Relaxed structures: TiFeTe

In TiFeTe, every Fe atom was replaced by Ru or Os. Each began in the structure of TiFeTe, and the atoms and the lattice relaxed within its symmetry.

TiFeTe (F-43m), relaxed in PBEsol (GPAW):
{"group": "F-43m", "cell": {"a": 5.809}, "sites": [["Fe", "4c", 0.25, 0.25, 0.25], ["Te", "4a", 0, 0, 0], ["Ti", "4b", 0, 0, 0.5]]}

TiFeTe (F-43m), relaxed in PBE (VASP):
{"group": "F-43m", "cell": {"a": 5.881}, "sites": [["Fe", "4c", 0.25, 0.25, 0.25], ["Te", "4a", 0, 0, 0], ["Ti", "4b", 0, 0, 0.5]]}

TiRuTe (F-43m), relaxed in PBEsol (GPAW):
{"group": "F-43m", "cell": {"a": 6.057}, "sites": [["Ru", "4c", 0.25, 0.25, 0.25], ["Te", "4a", 0, 0, 0], ["Ti", "4b", 0, 0, 0.5]]}

TiRuTe (F-43m), relaxed in PBE (VASP):
{"group": "F-43m", "cell": {"a": 6.134}, "sites": [["Ru", "4c", 0.25, 0.25, 0.25], ["Te", "4a", 0, 0, 0], ["Ti", "4b", 0, 0, 0.5]]}

TiOsTe (F-43m), relaxed in PBEsol (GPAW):
{"group": "F-43m", "cell": {"a": 6.093}, "sites": [["Os", "4c", 0.25, 0.25, 0.25], ["Te", "4a", 0, 0, 0], ["Ti", "4b", 0, 0, 0.5]]}

TiOsTe (F-43m), relaxed in PBE (VASP):
{"group": "F-43m", "cell": {"a": 6.17}, "sites": [["Os", "4c", 0.25, 0.25, 0.25], ["Te", "4a", 0, 0, 0], ["Ti", "4b", 0, 0, 0.5]]}

TiRuTe (F-43m), held on the lattice of TiFeTe, relaxed in PBEsol (GPAW):
{"group": "F-43m", "cell": {"a": 5.809}, "sites": [["Ru", "4c", 0.25, 0.25, 0.25], ["Te", "4a", 0, 0, 0], ["Ti", "4b", 0, 0, 0.5]]}

TiRuTe (F-43m), held on the lattice of TiFeTe, relaxed in PBE (VASP):
{"group": "F-43m", "cell": {"a": 5.88}, "sites": [["Ru", "4c", 0.25, 0.25, 0.25], ["Te", "4a", 0, 0, 0], ["Ti", "4b", 0, 0, 0.5]]}
